Relaxed structures: MgZn7O8

One point defect at a time was put into MgZn7O8: O vacancy (site 2 of 4); Zn vacancy (site 3 of 4); Li interstitial. The perfect cell has 32 atoms. Its lattice was held, and the atoms relaxed.

MgZn7O8 (C2), relaxed in r2SCAN:
{"group": "C2", "cell": {"a": 10.179, "b": 4.553, "c": 9.105, "beta": 116.56}, "sites": [["Mg", "2b", 0, 0.4991, 0.5], ["O", "4c", 0.124, 0.7487, 0.6865], ["O", "4c", 0.1245, 0.2504, 0.438], ["O", "4c", 0.1248, 0.2507, 0.9372], ["O", "4c", 0.1254, 0.7501, 0.1876], ["Zn", "2a", 0, 0.5009, 0], ["Zn", "4c", 0.0002, 0, 0.25], ["Zn", "4c", 0.25, 0.4978, 0.3749], ["Zn", "4c", 0.25, 0.5022, 0.8751]]}

MgZn7O8 (C2), relaxed in PBEsol:
{"group": "C2", "cell": {"a": 10.174, "b": 4.551, "c": 9.1, "beta": 116.57}, "sites": [["Mg", "2b", 0, 0.499, 0.5], ["O", "4c", 0.1243, 0.7495, 0.6871], ["O", "4c", 0.1248, 0.2509, 0.9372], ["O", "4c", 0.125, 0.2494, 0.4378], ["O", "4c", 0.1254, 0.7502, 0.1875], ["Zn", "2a", 0, 0.501, 0], ["Zn", "4c", 0.0002, 0, 0.2498], ["Zn", "4c", 0.2499, 0.4977, 0.3748], ["Zn", "4c", 0.2499, 0.0023, 0.1248]]}

A neutral O vacancy (site 2 of 4) in MgZn7O8 (C2), 32-atom cell, relaxed in r2SCAN:
31
Lattice="5.0897 -2.2766 0 1.0179 2.2766 8.1438 -5.0897 -6.8298 0" pbc="T T T"
Zn -0.026 -2.295 0.016
Zn 0.044 -6.684 0.175
O -1.501 -7.909 0.523
O -1.55 -3.447 0.557
Zn -3.066 -6.792 1.01
Zn 1.894 -4.693 1.073
O 0.517 -1.138 1.528
Zn -0.857 -4.675 1.983
Zn 4.059 -2.284 2.023
O -2.53 -5.636 2.531
O 2.544 -3.47 2.513
Zn 0.988 -6.723 2.886
Zn 1.034 -2.305 3.046
O -0.484 -3.477 3.541
O 4.597 -1.084 3.521
Mg -2.014 -2.326 4.036
Mg -2.036 -6.79 4.064
O 1.521 -5.71 4.53
O 1.548 -1.134 4.566
Zn 0.013 -4.576 5.132
Zn 0.008 0.02 5.053
O -1.549 -5.691 5.63
O 3.572 -3.43 5.552
Zn -3.089 -4.531 6.117
Zn 2.048 -2.28 6.105
O 0.488 1.128 6.628
O 0.519 -3.417 6.665
Zn -1.027 -2.26 7.12
Zn 4.059 0.009 7.175
O -2.597 -3.357 7.645
O 2.539 -1.183 7.687

A neutral O vacancy (site 2 of 4) in MgZn7O8 (C2), 32-atom cell, relaxed in PBEsol:
31
Lattice="5.0868 -2.2754 -0.0001 1.0172 2.2754 8.1392 -5.0868 -6.8262 0.0001" pbc="T T T"
Zn -0.026 -2.295 0.017
Zn 0.044 -6.678 0.179
O -1.5 -7.903 0.524
O -1.549 -3.446 0.559
Zn -3.065 -6.786 1.009
Zn 1.891 -4.692 1.071
O 0.518 -1.137 1.526
Zn -0.85 -4.678 1.978
Zn 4.058 -2.283 2.02
O -2.528 -5.627 2.524
O 2.542 -3.466 2.505
Zn 0.986 -6.716 2.878
Zn 1.034 -2.305 3.042
O -0.478 -3.483 3.536
O 4.6 -1.086 3.515
Mg -2.012 -2.327 4.033
Mg -2.034 -6.786 4.061
O 1.514 -5.712 4.527
O 1.542 -1.138 4.564
Zn 0.013 -4.574 5.131
Zn 0.008 0.02 5.051
O -1.549 -5.684 5.633
O 3.57 -3.424 5.553
Zn -3.089 -4.528 6.115
Zn 2.045 -2.279 6.103
O 0.486 1.128 6.625
O 0.518 -3.415 6.663
Zn -1.027 -2.257 7.118
Zn 4.056 0.01 7.174
O -2.598 -3.352 7.642
O 2.537 -1.183 7.684

A neutral Zn vacancy (site 3 of 4) in MgZn7O8 (C2), 32-atom cell, spin-polarized, relaxed in r2SCAN:
31
Lattice="5.0897 -2.2766 0 1.0179 2.2766 8.1438 -5.0897 -6.8298 0" pbc="T T T"
Zn 0.013 -2.265 0.01
O -1.522 -3.392 0.503
O -1.678 -8.085 0.572
Zn -3.046 -6.819 1.015
Zn 2.028 -4.54 1.007
O 0.504 -1.136 1.547
O 0.567 -5.578 1.662
Zn -1.016 -4.572 2.005
Zn 4.078 -2.263 2.041
O -2.541 -5.695 2.548
O 2.556 -3.424 2.564
Zn 1.013 -6.837 3.027
Zn 1.009 -2.304 3.063
O -0.53 -3.426 3.556
O 4.587 -1.144 3.576
Mg -2.044 -2.291 4.089
Mg 3.06 -0.008 4.056
O 1.525 -5.711 4.595
O 1.539 -1.131 4.56
Zn 0.006 -4.572 5.107
Zn 0.004 -0.021 5.094
O -1.533 -5.711 5.577
O 3.542 -3.399 5.596
Zn -3.05 -4.553 6.127
Zn 2.019 -2.276 6.12
O 0.441 -3.289 6.447
O 0.51 1.134 6.618
Zn -1.023 -2.267 7.135
Zn 4.099 0.035 7.124
O -2.4 -3.51 7.597
O 2.552 -1.126 7.619

A neutral Zn vacancy (site 3 of 4) in MgZn7O8 (C2), 32-atom cell, spin-polarized, relaxed in PBEsol:
31
Lattice="5.0868 -2.2754 -0.0001 1.0172 2.2754 8.1392 -5.0868 -6.8262 0.0001" pbc="T T T"
Zn 0.012 -2.268 0.01
O -1.523 -3.391 0.502
O -1.672 -8.075 0.574
Zn -3.044 -6.813 1
Zn 2.024 -4.539 1.01
O 0.504 -1.137 1.544
O 0.568 -5.575 1.661
Zn -1.011 -4.572 2
Zn 4.074 -2.261 2.033
O -2.54 -5.688 2.537
O 2.556 -3.419 2.562
Zn 1.014 -6.831 3.021
Zn 1.009 -2.304 3.058
O -0.525 -3.428 3.552
O 4.594 -1.15 3.57
Mg -2.024 -6.832 4.051
Mg -2.043 -2.292 4.091
O 1.519 -5.717 4.599
O 1.535 -1.132 4.555
Zn 0.008 -4.568 5.107
Zn 0.005 -0.02 5.092
O -1.529 -5.707 5.581
O 3.543 -3.39 5.601
Zn -3.045 -4.546 6.137
Zn 2.015 -2.275 6.115
O 0.441 -3.282 6.44
O 0.508 1.133 6.616
Zn -1.032 -2.278 7.133
Zn 4.098 0.038 7.13
O -2.416 -3.498 7.598
O 2.547 -1.128 7.615

A neutral Li interstitial in MgZn7O8 (C2), 32-atom cell, relaxed in r2SCAN:
33
Lattice="5.0897 -2.2766 0 1.0179 2.2766 8.1438 -5.0897 -6.8298 0" pbc="T T T"
Zn -0.151 -2.274 0.003
Zn -0.098 -6.856 0.057
O -1.615 -8.048 0.597
O -1.569 -3.462 0.564
Zn -3.049 -6.676 1.058
Zn 1.965 -4.715 1.086
Li 2.033 -2.295 1.095
O 0.424 -5.751 1.604
O 0.597 -1.212 1.574
Zn -1.038 -4.549 2.121
Zn 4.227 -2.314 2.134
O 2.519 -3.38 2.537
O -2.57 -5.683 2.638
Zn 0.99 -6.834 3.154
Zn 0.962 -2.297 3.271
O -0.586 -3.382 3.638
O 4.556 -1.149 3.639
Mg 2.994 -4.505 4.105
Mg 3.03 -0.017 4.115
O 1.497 -5.641 4.621
O 1.532 -1.128 4.701
Zn -0.032 -4.531 5.152
Zn -0.03 -0.025 5.156
O -1.568 -5.674 5.598
O 3.505 -3.396 5.638
Zn -3.072 -4.525 6.128
Zn 2.014 -2.262 6.253
O 0.499 1.153 6.64
O 0.469 -3.407 6.692
Zn 4.084 0.024 7.047
Zn -1.072 -2.275 7.141
O -2.613 -3.392 7.667
O 2.544 -1.087 7.784

A neutral Li interstitial in MgZn7O8 (C2), 32-atom cell, relaxed in PBEsol:
33
Lattice="5.0868 -2.2754 -0.0001 1.0172 2.2754 8.1392 -5.0868 -6.8262 0.0001" pbc="T T T"
Zn -0.152 -2.272 0.003
Zn -0.097 -6.851 0.057
O -1.61 -8.039 0.595
O -1.567 -3.459 0.564
Zn -3.048 -6.671 1.055
Zn 1.965 -4.71 1.084
Li 2.031 -2.291 1.092
O 0.425 -5.746 1.602
O 0.593 -1.209 1.573
Zn -1.035 -4.546 2.118
Zn 4.223 -2.314 2.133
O 2.517 -3.378 2.534
O -2.567 -5.675 2.631
Zn 0.991 -6.831 3.149
Zn 0.961 -2.297 3.269
O -0.582 -3.386 3.635
O 4.559 -1.152 3.636
Mg 2.992 -4.504 4.105
Mg 3.029 -0.018 4.112
O 1.491 -5.644 4.621
O 1.527 -1.132 4.701
Zn -0.031 -4.53 5.152
Zn -0.031 -0.027 5.155
O -1.568 -5.667 5.601
O 3.503 -3.391 5.642
Zn -3.071 -4.523 6.127
Zn 2.01 -2.262 6.249
O 0.498 1.152 6.637
O 0.468 -3.405 6.689
Zn 4.082 0.023 7.043
Zn -1.072 -2.274 7.139
O -2.613 -3.388 7.663
O 2.54 -1.087 7.775
